Relaxed structures: SnPt3Se8

Biaxial strain was applied to SnPt3Se8 in the (100) plane. Positive strain is tensile. Indices refer to the conventional cell of the ordered crystal (C2/m). On the hexagonal axes of the simpler crystal in which Sn and Pt aren't told apart, (100) is of the type {0001}. The atoms and the rest of the lattice relaxed, so that the only stress is the imposed one.

SnPt3Se8 (C2/m), -1% biaxial strain in the (100) plane, relaxed in PBE+D3(BJ) (VASP):
{"group": "C2/m", "cell": {"a": 21.56, "b": 3.762, "c": 6.509, "beta": 107.23}, "sites": [["Pt", "2a", 0, 0, 0], ["Pt", "4i", 0.249, 0.5, 0.7477], ["Se", "4i", 0.0679, 0.5, 0.2153], ["Se", "4i", 0.0734, 0, 0.7595], ["Se", "4i", 0.1862, 0, 0.5189], ["Se", "4i", 0.1888, 0.5, 0.0251], ["Sn", "2d", 0, 0.5, 0.5]]}

SnPt3Se8 (C2/m), +1% biaxial strain in the (100) plane, relaxed in PBE+D3(BJ) (VASP):
{"group": "C2/m", "cell": {"a": 20.966, "b": 3.838, "c": 6.641, "beta": 108.23}, "sites": [["Pt", "2a", 0, 0, 0], ["Pt", "4i", 0.249, 0.5, 0.7474], ["Se", "4i", 0.0686, 0.5, 0.2153], ["Se", "4i", 0.0739, 0, 0.7619], ["Se", "4i", 0.186, 0, 0.5182], ["Se", "4i", 0.1889, 0.5, 0.0248], ["Sn", "2d", 0, 0.5, 0.5]]}

SnPt3Se8 (C2/m), +2% biaxial strain in the (100) plane, relaxed in PBE+D3(BJ) (VASP):
{"group": "C2/m", "cell": {"a": 20.703, "b": 3.876, "c": 6.707, "beta": 108.72}, "sites": [["Pt", "2a", 0, 0, 0], ["Pt", "4i", 0.2489, 0.5, 0.7473], ["Se", "4i", 0.0689, 0.5, 0.2151], ["Se", "4i", 0.0741, 0, 0.763], ["Se", "4i", 0.1859, 0, 0.518], ["Se", "4i", 0.1891, 0.5, 0.0247], ["Sn", "2d", 0, 0.5, 0.5]]}

SnPt3Se8 (C2/m), +2% biaxial strain in the (100) plane, other dimensions held, relaxed in PBE+D3(BJ) (VASP):
{"group": "C2/m", "cell": {"a": 21.289, "b": 3.876, "c": 6.707, "beta": 108.07}, "sites": [["Pt", "2a", 0, 0, 0], ["Pt", "4i", 0.2491, 0.5, 0.748], ["Se", "4i", 0.0671, 0.5, 0.2128], ["Se", "4i", 0.0725, 0, 0.7611], ["Se", "4i", 0.1878, 0, 0.5205], ["Se", "4i", 0.1903, 0.5, 0.026], ["Sn", "2d", 0, 0.5, 0.5]]}
